Relaxed structures: Th3Tl5

In Th3Tl5, one Tl atom in 20 (site 2 of 3) was replaced by Sn or Au. All runs used one cell of 32 atoms, in which the atoms and the lattice relaxed.

Th3Tl5 (Cmcm), relaxed in r2SCAN:
{"group": "Cmcm", "cell": {"a": 10.38, "b": 8.386, "c": 10.476}, "sites": [["Th", "4c", 0, 0.3777, 0.25], ["Th", "8e", 0.2076, 0, 0], ["Tl", "4c", 0, 0.0094, 0.75], ["Tl", "8f", 0, 0.3027, 0.5449], ["Tl", "8g", 0.215, 0.2847, 0.75]]}

Th3Tl5 (Cmcm), relaxed in PBEsol:
{"group": "Cmcm", "cell": {"a": 10.259, "b": 8.289, "c": 10.352}, "sites": [["Th", "4c", 0, 0.3848, 0.25], ["Th", "8e", 0.2101, 0, 0], ["Tl", "4c", 0, 0.0036, 0.75], ["Tl", "8f", 0, 0.2991, 0.5442], ["Tl", "8g", 0.2162, 0.2816, 0.75]]}

Sn substituting for Tl (site 2 of 3) in Th3Tl5 (Cmcm), 1 in 20, relaxed in r2SCAN:
32
Lattice="0 8.3828 0.0039 10.3817 0 0 -5.1909 -4.1963 -10.4646" pbc="T T T"
Th -3.005 4.169 -10.456
Th 3.005 4.169 -10.456
Tl 5.191 -1.678 -10.002
Sn 0 2.56 -9.932
Tl -2.963 -1.817 -7.853
Tl 2.963 -1.817 -7.853
Th 5.191 1.011 -7.866
Tl 5.191 4.266 -7.851
Th 0 5.2 -7.858
Tl 0 0.067 -7.841
Tl -2.244 2.355 -7.828
Tl 2.244 2.355 -7.828
Tl 5.191 -1.653 -5.694
Tl 0 2.537 -5.694
Th -2.156 -0.004 -5.228
Th 2.156 -0.004 -5.228
Th 3.032 4.192 -5.241
Th 7.35 4.192 -5.241
Tl 5.191 1.641 -4.769
Tl 0 5.847 -4.769
Th 5.191 -1.027 -2.583
Tl 0 -0.073 -2.608
Tl 2.958 1.813 -2.616
Tl 7.424 1.813 -2.616
Th 0 3.174 -2.612
Tl 5.191 4.114 -2.63
Tl 2.227 5.998 -2.626
Tl 8.154 5.998 -2.626
Tl 5.191 1.692 -0.483
Tl 0 5.851 -0.48
Th 3.045 4.215 0.002
Th 7.336 4.215 0.002

Sn substituting for Tl (site 2 of 3) in Th3Tl5 (Cmcm), 1 in 20, relaxed in PBEsol:
32
Lattice="0 8.2896 0.0029 10.2567 0 0 -5.1283 -4.1484 -10.3395" pbc="T T T"
Th -2.943 4.126 -10.331
Th 2.943 4.126 -10.331
Tl 5.128 -1.687 -9.892
Sn 0 2.494 -9.829
Tl -2.915 -1.822 -7.759
Tl 2.915 -1.822 -7.759
Th 5.128 0.94 -7.769
Tl 5.128 4.169 -7.758
Th 0 5.087 -7.765
Tl 0 0.018 -7.747
Tl -2.228 2.307 -7.738
Tl 2.228 2.307 -7.738
Tl 5.128 -1.664 -5.617
Tl 0 2.48 -5.622
Th -2.155 -0.003 -5.167
Th 2.155 -0.003 -5.167
Th 2.97 4.144 -5.178
Th 7.287 4.144 -5.178
Tl 5.128 1.653 -4.718
Tl 0 5.811 -4.72
Th 5.128 -0.954 -2.552
Tl 0 -0.022 -2.576
Tl 2.909 1.819 -2.586
Tl 7.348 1.819 -2.586
Th 0 3.199 -2.584
Tl 5.128 4.117 -2.598
Tl 2.213 5.96 -2.594
Tl 8.044 5.96 -2.594
Tl 5.128 1.7 -0.468
Tl 0 5.817 -0.464
Th 2.982 4.164 0.001
Th 7.274 4.164 0.001

Au substituting for Tl (site 2 of 3) in Th3Tl5 (Cmcm), 1 in 20, relaxed in r2SCAN:
32
Lattice="0 8.3562 -0.0117 10.3313 0 0 -5.1657 -4.1634 -10.4701" pbc="T T T"
Th -2.084 0.11 -10.466
Th 2.084 0.11 -10.466
Au 0 2.566 -10.054
Tl 5.166 -1.625 -10.016
Tl -2.943 -1.762 -7.865
Tl 2.943 -1.762 -7.865
Tl -2.169 2.398 -7.899
Tl 2.17 2.398 -7.899
Tl 5.166 4.27 -7.886
Th 0 5.143 -7.917
Tl 0 0.075 -7.847
Th 5.166 1.041 -7.833
Tl 0 2.522 -5.702
Tl 5.166 -1.64 -5.634
Th 3.023 4.16 -5.272
Th 7.308 4.16 -5.272
Th -2.147 0.008 -5.225
Th 2.147 0.008 -5.225
Tl 0 5.827 -4.823
Tl 5.166 1.621 -4.741
Tl 5.166 4.094 -2.658
Tl 0 -0.081 -2.607
Tl 2.942 1.801 -2.605
Tl 7.39 1.801 -2.605
Th 0 3.163 -2.625
Tl 2.206 5.956 -2.649
Tl 8.125 5.956 -2.649
Th 5.166 7.298 -2.473
Tl 5.166 1.68 -0.466
Tl 0 5.818 -0.456
Th 2.174 8.341 -0.017
Th 8.157 8.341 -0.017

Au substituting for Tl (site 2 of 3) in Th3Tl5 (Cmcm), 1 in 20, relaxed in PBEsol:
32
Lattice="0 8.2594 -0.0099 10.2101 0 0 -5.105 -4.1172 -10.3488" pbc="T T T"
Th -2.078 0.107 -10.347
Th 2.078 0.107 -10.347
Tl 5.105 -1.636 -9.91
Au 0 2.534 -9.918
Tl -2.897 -1.77 -7.774
Tl 2.897 -1.77 -7.774
Tl 0 0.025 -7.756
Tl -2.158 2.333 -7.801
Tl 2.158 2.333 -7.801
Tl 5.105 4.177 -7.797
Th 0 5.026 -7.827
Th 5.105 0.975 -7.745
Tl 5.105 -1.642 -5.565
Tl 0 2.468 -5.626
Th -2.141 0.006 -5.162
Th 2.141 0.006 -5.162
Th 2.97 4.112 -5.21
Th 7.24 4.112 -5.21
Tl 0 5.782 -4.778
Tl 5.105 1.621 -4.693
Tl 0 -0.034 -2.573
Tl 2.897 1.808 -2.575
Tl 7.313 1.808 -2.575
Th 0 3.181 -2.593
Tl 5.105 4.089 -2.628
Tl 2.189 5.913 -2.621
Tl 8.021 5.913 -2.621
Th 5.105 7.261 -2.443
Tl 5.105 1.688 -0.455
Tl 0 5.777 -0.443
Th 2.174 8.242 -0.015
Th 8.036 8.242 -0.015
